Crystal record: Ga2AlB2N5 (Imm2)

The starting structure is that of BN (R3m), with 2/5 of the B replaced by Ga and 1/5 of the B replaced by Al in one ordered arrangement.

We optimised the atoms and lattice with plane-wave rVV10 in our DFT code, keeping the symmetry. We then ran the hybrid HSE06@PBE (GPAW) and r2SCAN (VASP) on the result.

Computing times, on virtual CPUs of a shared Intel Xeon (Granite Rapids) server
Method | k-points | One run
rVV10 (our DFT code) | 8×8×8 | 77 s on 1 CPU
r2SCAN (VASP) | 8×8×8 | not given
HSE06@PBE (GPAW) | 4×4×4 | not given
One run is the wall time to compute the 10-atom cell from scratch, at fixed geometry with those k-points, plus any analysis of its bands, orbitals and charges, which differs between methods.

The geometry comes from the rVV10 functional, which tends to make lattice constants too large, by up to about 3%.

Property | Method and value
Band gap (eV) | rVV10 gives 2.99, HSE06@PBE gives 4.18, r2SCAN gives 3.37
Formation energy (eV/atom) | rVV10 gives −0.734
Volume per atom (Å³) | rVV10 gives 9.11
Bulk modulus (GPa) | rVV10 gives 224
Harmonic-mean electron mass (m_e) | rVV10 gives 0.465
Shear modulus (GPa) | rVV10 gives 143
Highest TO phonon at Γ (cm⁻¹) | rVV10 gives 966

In rVV10 the gap is direct; the valence edge is mainly N p.

At 0 K, rVV10 finds no imaginary vibration at the zone centre.

The crystal is orthorhombic (Imm2). Its primitive cell in POSCAR format:
Ga2AlB2N5
1.0
0 -2.9298 0
0 0 4.2538
-7.3095 1.4649 2.1269
B N Al Ga
2 5 1 2
Direct
0.5901 0.4609 0.1801
0.777 0.274 0.5539
0.2795 0.0584 0.5589
0.8667 0.3849 0.7333
0.5004 0.7512 0.0007
0.0876 0.2503 0.1751
0.6835 0.572 0.367
0.1835 0.8574 0.367
0.9863 0.0562 0.9726
0.3807 0.6618 0.7614

Al has 4 N at 1.89 to 1.90 Å; Ga has 4 N at 1.93 to 1.96 Å; B has 4 N at 1.56 to 1.72 Å.